Relaxed structures: SiO2

In SiO2, one Si atom in 8 (site 2 of 4) was replaced by Pd or Cd. All runs used one cell of 24 atoms, in which the atoms and the lattice relaxed.

SiO2 (P1), relaxed in optB88-vdW (SIESTA):
24
Lattice="2.7613 -3.3629 -6.229 -3.6988 3.5574 -5.6707 3.3266 6.9202 -0.1432" pbc="T T T"
O 2.329 3.591 -9.955
O 0.426 5.311 -9.373
O -0.084 2.673 -9.298
Si 1.054 3.828 -8.985
O 1.542 3.796 -7.436
O 4.646 2.519 -6.266
Si 5.885 3.592 -6.26
O -0.248 2.519 -5.915
Si 0.992 3.592 -5.91
O 2.929 0.575 -5.778
O 1.362 7.495 -5.57
O 1.961 -1.933 -5.508
O 0.395 4.988 -5.3
Si 3.494 2.023 -5.209
O 2.28 3.11 -5.017
Si -1.399 2.023 -4.858
Si 2.411 -0.587 -4.717
O -2.613 3.11 -4.667
Si 0.844 6.333 -4.509
O 1.135 0.034 -3.934
O -0.768 1.754 -3.352
O 2.048 6.036 -3.419
Si -0.141 0.271 -2.963
O 0.348 0.238 -1.415

Pd substituting for Si (site 2 of 4) in SiO2 (P1), 1 in 8, relaxed in r2SCAN (VASP):
24
Lattice="2.2648 -2.9973 -6.5078 -3.6703 2.9262 -6.0709 3.6788 6.4837 0.1054" pbc="T T T"
O -0.642 -0.046 -11.604
Pd -1.348 1.792 -10.713
O 0.21 4.67 -10.101
O 2.381 3.222 -9.775
O 0.018 2.075 -9.347
Si 0.87 3.452 -9.237
O 0.983 3.949 -7.705
O 4.579 2.156 -6.533
Si 5.395 3.549 -6.522
O -0.555 2.491 -6.179
Si 0.83 3.322 -6.237
O 3.28 -0.045 -5.906
O 2.061 2.357 -5.917
O 4.59 4.755 -5.808
Si 3.398 1.575 -5.566
O 1.467 6.986 -5.418
Si -1.586 1.933 -5.099
O 0.768 4.467 -5.115
Si 1.229 5.776 -4.337
O 1.33 0.364 -3.942
O -0.88 1.741 -3.645
O 2.629 5.59 -3.526
Si -0.105 0.356 -3.186
O 0.061 0.345 -1.578

Pd substituting for Si (site 2 of 4) in SiO2 (P1), 1 in 8, relaxed in PBEsol (Quantum ESPRESSO):
24
Lattice="2.26 -2.985 -6.4956 -3.6912 2.9511 -6.0865 3.6919 6.501 0.0922" pbc="T T T"
O -0.645 -0.01 -11.601
Pd -1.364 1.835 -10.748
O 0.181 4.75 -10.098
O 2.366 3.289 -9.752
O -0.017 2.127 -9.362
Si 0.834 3.511 -9.244
O 0.935 4.012 -7.702
O 4.608 2.16 -6.537
Si 5.425 3.56 -6.53
O -0.548 2.469 -6.19
Si 0.816 3.35 -6.238
O 3.308 -0.017 -5.904
O 2.084 2.414 -5.94
O 4.608 4.776 -5.829
Si 3.409 1.607 -5.56
O 1.456 7.007 -5.44
Si -1.59 1.933 -5.096
O 0.717 4.486 -5.096
Si 1.209 5.808 -4.337
O 1.31 0.388 -3.997
O -0.896 1.749 -3.627
O 2.621 5.595 -3.537
Si -0.111 0.349 -3.202
O 0.097 0.323 -1.589

Pd substituting for Si (site 2 of 4) in SiO2 (P1), 1 in 8, relaxed in HSE06 (VASP):
24
Lattice="2.2616 -3.0158 -6.5299 -3.6882 2.9249 -6.0906 3.6961 6.5096 0.1201" pbc="T T T"
O -0.645 -0.037 -11.655
Pd -1.356 1.784 -10.754
O 0.192 4.652 -10.095
O 2.362 3.199 -9.841
O 0.001 2.054 -9.4
Si 0.864 3.415 -9.27
O 1.013 3.889 -7.738
O 4.579 2.181 -6.492
Si 5.407 3.565 -6.524
Si 0.841 3.326 -6.251
O -0.552 2.514 -6.175
O 3.26 -0.029 -5.895
O 2.056 2.365 -5.873
O 4.637 4.79 -5.813
Si 3.398 1.589 -5.539
O 1.47 7.037 -5.426
O 0.786 4.516 -5.183
Si -1.592 1.947 -5.111
Si 1.229 5.808 -4.371
O 1.331 0.307 -3.921
O -0.881 1.726 -3.666
O 2.619 5.614 -3.55
Si -0.121 0.334 -3.203
O 0.018 0.319 -1.593

Pd substituting for Si (site 2 of 4) in SiO2 (P1), 1 in 8, relaxed in optB88-vdW (SIESTA):
24
Lattice="2.3161 -2.8855 -6.4029 -3.5863 2.9427 -5.9727 3.6221 6.3501 0.0051" pbc="T T T"
O -0.604 -0.002 -11.35
Pd -1.229 1.854 -10.539
O 0.398 4.762 -10.104
O 2.589 3.34 -9.417
O 0.205 2.133 -9.216
Si 0.983 3.585 -9.098
O 0.887 4.183 -7.564
O 4.559 2.105 -6.731
Si 5.356 3.522 -6.569
O -0.596 2.415 -6.224
Si 0.768 3.332 -6.173
O 2.06 2.366 -6.014
O 3.312 -0.086 -5.947
O 4.502 4.707 -5.833
Si 3.415 1.565 -5.656
O 1.417 6.774 -5.414
Si -1.57 1.89 -5.041
O 0.625 4.296 -4.857
Si 1.24 5.645 -4.204
O 1.448 0.518 -3.941
O -0.831 1.79 -3.573
O 2.732 5.442 -3.525
Si 0.018 0.42 -3.14
O 0.25 0.422 -1.522

Cd substituting for Si (site 2 of 4) in SiO2 (P1), 1 in 8, spin-polarized, relaxed in r2SCAN (VASP):
24
Lattice="2.2629 -3.5984 -6.3721 -3.7432 3.1304 -5.7476 3.5258 7.0821 0.3775" pbc="T T T"
Cd -1.504 1.492 -10.043
O 0 4.443 -9.223
O 0.126 1.803 -8.828
Si 0.956 3.189 -8.794
O 1.542 3.503 -7.317
Si 5.124 3.417 -5.96
O 4.216 2.076 -5.924
O -0.545 2.952 -5.829
Si 0.954 3.582 -5.812
O 2.47 0.241 -5.654
O 0.895 5.117 -5.329
O 1.534 7.708 -5.307
O 4.369 4.602 -5.189
Si -1.598 2.059 -5.002
Si 3.031 1.608 -4.907
O -2.989 2.901 -4.856
O 1.898 2.749 -4.798
Si 1.186 6.383 -4.398
O 1.304 0.205 -3.578
O -0.951 1.708 -3.551
O -0.103 6.718 -3.49
O 2.432 6.167 -3.373
Si -0.243 0.309 -3.087
O -0.252 0.221 -1.49

Cd substituting for Si (site 2 of 4) in SiO2 (P1), 1 in 8, spin-polarized, relaxed in PBEsol (Quantum ESPRESSO):
24
Lattice="2.3107 -3.6245 -6.3798 -3.763 3.1956 -5.7574 3.4897 7.1131 0.3502" pbc="T T T"
Cd -1.466 1.592 -10.105
O 0.023 4.551 -9.248
O 0.119 1.886 -8.868
Si 0.962 3.271 -8.833
O 1.569 3.561 -7.348
O 4.208 2.063 -5.974
Si 5.143 3.394 -5.978
O -0.53 2.944 -5.892
Si 0.961 3.606 -5.84
O 2.362 0.264 -5.586
O 1.512 7.73 -5.382
O 0.842 5.144 -5.346
O 4.4 4.572 -5.165
Si -1.588 2.059 -5.05
Si 3.026 1.612 -4.921
O -2.978 2.909 -4.902
O 1.921 2.802 -4.805
Si 1.15 6.43 -4.434
O -0.939 1.733 -3.584
O 1.336 0.207 -3.474
O -0.135 6.81 -3.525
O 2.408 6.201 -3.413
Si -0.254 0.329 -3.088
O -0.295 0.272 -1.482
